Relaxed structures: LaAuGa6

Biaxial strain was applied to LaAuGa6 in the (100) plane. Positive strain is tensile. Indices refer to the conventional cell of the ordered crystal (P4/mmm). The atoms and the rest of the lattice relaxed, so that the only stress is the imposed one.

LaAuGa6 (P4/mmm), relaxed in r2SCAN-L (VASP):
{"group": "P4/mmm", "cell": {"a": 4.553, "c": 7.683}, "sites": [["Au", "1b", 0, 0, 0.5], ["Ga", "2h", 0.5, 0.5, 0.1584], ["Ga", "4i", 0, 0.5, 0.3218], ["La", "1a", 0, 0, 0]]}

LaAuGa6 (P4/mmm), -2% biaxial strain in the (100) plane, relaxed in r2SCAN (our DFT code):
{"group": "Pmmm", "cell": {"a": 4.429, "b": 4.615, "c": 7.556}, "sites": [["Au", "1c", 0, 0, 0.5], ["Ga", "2r", 0, 0.5, 0.3257], ["Ga", "2s", 0.5, 0, 0.3193], ["Ga", "2t", 0.5, 0.5, 0.159], ["La", "1a", 0, 0, 0]]}

LaAuGa6 (P4/mmm), -2% biaxial strain in the (100) plane, relaxed in PBEsol (our DFT code):
{"group": "Pmmm", "cell": {"a": 4.394, "b": 4.575, "c": 7.526}, "sites": [["Au", "1c", 0, 0, 0.5], ["Ga", "2r", 0, 0.5, 0.3246], ["Ga", "2s", 0.5, 0, 0.3177], ["Ga", "2t", 0.5, 0.5, 0.1583], ["La", "1a", 0, 0, 0]]}

LaAuGa6 (P4/mmm), -2% biaxial strain in the (100) plane, relaxed in r2SCAN-L (VASP):
{"group": "Pmmm", "cell": {"a": 4.462, "b": 4.642, "c": 7.529}, "sites": [["Au", "1c", 0, 0, 0.5], ["Ga", "2r", 0, 0.5, 0.3244], ["Ga", "2s", 0.5, 0, 0.3179], ["Ga", "2t", 0.5, 0.5, 0.1597], ["La", "1a", 0, 0, 0]]}

LaAuGa6 (P4/mmm), -2% biaxial strain in the (100) plane, relaxed in HSE06 (our DFT code):
{"group": "Pmmm", "cell": {"a": 4.433, "b": 4.608, "c": 7.613}, "sites": [["Au", "1c", 0, 0, 0.5], ["Ga", "2r", 0, 0.5, 0.3264], ["Ga", "2s", 0.5, 0, 0.3202], ["Ga", "2t", 0.5, 0.5, 0.158], ["La", "1a", 0, 0, 0]]}

LaAuGa6 (P4/mmm), -1% biaxial strain in the (100) plane, relaxed in r2SCAN (our DFT code):
{"group": "Pmmm", "cell": {"a": 4.474, "b": 4.569, "c": 7.633}, "sites": [["Au", "1c", 0, 0, 0.5], ["Ga", "2r", 0, 0.5, 0.3245], ["Ga", "2s", 0.5, 0, 0.3212], ["Ga", "2t", 0.5, 0.5, 0.1583], ["La", "1a", 0, 0, 0]]}

LaAuGa6 (P4/mmm), -1% biaxial strain in the (100) plane, relaxed in PBEsol (our DFT code):
{"group": "Pmmm", "cell": {"a": 4.439, "b": 4.532, "c": 7.603}, "sites": [["Au", "1c", 0, 0, 0.5], ["Ga", "2r", 0, 0.5, 0.3233], ["Ga", "2s", 0.5, 0, 0.3198], ["Ga", "2t", 0.5, 0.5, 0.1575], ["La", "1a", 0, 0, 0]]}

LaAuGa6 (P4/mmm), -1% biaxial strain in the (100) plane, relaxed in r2SCAN-L (VASP):
{"group": "Pmmm", "cell": {"a": 4.507, "b": 4.596, "c": 7.606}, "sites": [["Au", "1c", 0, 0, 0.5], ["Ga", "2r", 0, 0.5, 0.3226], ["Ga", "2s", 0.5, 0, 0.3205], ["Ga", "2t", 0.5, 0.5, 0.1591], ["La", "1a", 0, 0, 0]]}

LaAuGa6 (P4/mmm), -1% biaxial strain in the (100) plane, relaxed in HSE06 (our DFT code):
{"group": "Pmmm", "cell": {"a": 4.478, "b": 4.567, "c": 7.691}, "sites": [["Au", "1c", 0, 0, 0.5], ["Ga", "2r", 0, 0.5, 0.3251], ["Ga", "2s", 0.5, 0, 0.3223], ["Ga", "2t", 0.5, 0.5, 0.1573], ["La", "1a", 0, 0, 0]]}

LaAuGa6 (P4/mmm), +1% biaxial strain in the (100) plane, relaxed in r2SCAN (our DFT code):
{"group": "Pmmm", "cell": {"a": 4.463, "b": 4.564, "c": 7.787}, "sites": [["Au", "1c", 0, 0, 0.5], ["Ga", "2r", 0, 0.5, 0.3251], ["Ga", "2s", 0.5, 0, 0.3213], ["Ga", "2t", 0.5, 0.5, 0.1568], ["La", "1a", 0, 0, 0]]}

LaAuGa6 (P4/mmm), +2% biaxial strain in the (100) plane, relaxed in r2SCAN (our DFT code):
{"group": "Pmmm", "cell": {"a": 4.399, "b": 4.609, "c": 7.864}, "sites": [["Au", "1c", 0, 0, 0.5], ["Ga", "2r", 0, 0.5, 0.3278], ["Ga", "2s", 0.5, 0, 0.3188], ["Ga", "2t", 0.5, 0.5, 0.1558], ["La", "1a", 0, 0, 0]]}

LaAuGa6 (P4/mmm), +2% biaxial strain in the (100) plane, relaxed in PBEsol (our DFT code):
{"group": "Pmmm", "cell": {"a": 4.369, "b": 4.573, "c": 7.833}, "sites": [["Au", "1c", 0, 0, 0.5], ["Ga", "2r", 0, 0.5, 0.3266], ["Ga", "2s", 0.5, 0, 0.3173], ["Ga", "2t", 0.5, 0.5, 0.1549], ["La", "1a", 0, 0, 0]]}

LaAuGa6 (P4/mmm), +2% biaxial strain in the (100) plane, relaxed in r2SCAN-L (VASP):
{"group": "Pmmm", "cell": {"a": 4.455, "b": 4.644, "c": 7.836}, "sites": [["Au", "1c", 0, 0, 0.5], ["Ga", "2r", 0, 0.5, 0.326], ["Ga", "2s", 0.5, 0, 0.3182], ["Ga", "2t", 0.5, 0.5, 0.1566], ["La", "1a", 0, 0, 0]]}

LaAuGa6 (P4/mmm), +2% biaxial strain in the (100) plane, relaxed in HSE06 (our DFT code):
{"group": "Pmmm", "cell": {"a": 4.407, "b": 4.614, "c": 7.924}, "sites": [["Au", "1c", 0, 0, 0.5], ["Ga", "2r", 0, 0.5, 0.3284], ["Ga", "2s", 0.5, 0, 0.3195], ["Ga", "2t", 0.5, 0.5, 0.1549], ["La", "1a", 0, 0, 0]]}

LaAuGa6 (P4/mmm), +2% biaxial strain in the (100) plane, other dimensions held, relaxed in r2SCAN (our DFT code):
{"group": "Pmmm", "cell": {"a": 4.519, "b": 4.609, "c": 7.864}, "sites": [["Au", "1c", 0, 0, 0.5], ["Ga", "2r", 0, 0.5, 0.3254], ["Ga", "2s", 0.5, 0, 0.3223], ["Ga", "2t", 0.5, 0.5, 0.1571], ["La", "1a", 0, 0, 0]]}

LaAuGa6 (P4/mmm), +2% biaxial strain in the (100) plane, other dimensions held, relaxed in PBEsol (our DFT code):
{"group": "Pmmm", "cell": {"a": 4.484, "b": 4.573, "c": 7.833}, "sites": [["Au", "1c", 0, 0, 0.5], ["Ga", "2r", 0, 0.5, 0.3243], ["Ga", "2s", 0.5, 0, 0.3209], ["Ga", "2t", 0.5, 0.5, 0.1562], ["La", "1a", 0, 0, 0]]}

LaAuGa6 (P4/mmm), +2% biaxial strain in the (100) plane, other dimensions held, relaxed in r2SCAN-L (VASP):
{"group": "Pmmm", "cell": {"a": 4.553, "b": 4.644, "c": 7.836}, "sites": [["Au", "1c", 0, 0, 0.5], ["Ga", "2r", 0, 0.5, 0.3242], ["Ga", "2s", 0.5, 0, 0.3212], ["Ga", "2t", 0.5, 0.5, 0.1579], ["La", "1a", 0, 0, 0]]}

LaAuGa6 (P4/mmm), +2% biaxial strain in the (100) plane, other dimensions held, relaxed in HSE06 (our DFT code):
{"group": "Pmmm", "cell": {"a": 4.524, "b": 4.614, "c": 7.924}, "sites": [["Au", "1c", 0, 0, 0.5], ["Ga", "2r", 0, 0.5, 0.3262], ["Ga", "2s", 0.5, 0, 0.3234], ["Ga", "2t", 0.5, 0.5, 0.1562], ["La", "1a", 0, 0, 0]]}
